Nb3NiZn (I4mm)

The starting structure is that of Nb3Au2 (I4/mmm), with Au replaced by equal parts of Ni and Zn in one ordered arrangement.

How was it computed?
Structure relaxed by PBE in the program VASP. Relaxed separately: the machine-learned potential PET-OMat-S.

Computing times, on virtual CPUs of a shared server
Method | k-points | One run
PBE (VASP) | 12×12×12 | 4.3 min on 1 CPU
PET-OMat-S | n/a | under 1 s on 1 CPU
One run is the wall time to compute the 5-atom cell from scratch, at fixed geometry with those k-points, plus any analysis of its bands, orbitals and charges, which differs between methods.

The density of states is a broadened average over interpolated bands, and can be 20% or more from the value at the Fermi level itself. The properties listed below are for a state with no moment on Ni.

Where are the atoms?
data_Nb3NiZn
_symmetry_space_group_name_H-M 'I4mm'
_symmetry_Int_Tables_number 107
_cell_length_a 3.292
_cell_length_b 3.292
_cell_length_c 14.741
_cell_angle_alpha 90
_cell_angle_beta 90
_cell_angle_gamma 90
loop_
_atom_site_label
_atom_site_fract_x
_atom_site_fract_y
_atom_site_fract_z
Ni1 0 0 0.7947
Zn1 0 0 0.2078
Nb1 0 0 0.0006
Nb2 0 0 0.6047
Nb3 0 0 0.3922

What is known of its stability?
At 0 K, PBE finds no imaginary vibration at the zone centre, though PET-OMat-S finds a vibration that is very soft or unstable.

What does the calculation predict?
Property | PBE | PET-OMat-S
Formation energy (eV/atom) | −0.082 | −0.056
Volume per atom (Å³) | 15.98 | 16.14
Bulk modulus (GPa) | 160 | 155
Density of states at E_F (states/eV per atom) | 0.70 | n/a
Shear modulus (GPa) | 54 | 45
Highest phonon at Γ (cm⁻¹) | 246 | 237

It has no band gap in PBE, and the states at the Fermi level are mainly Nb d.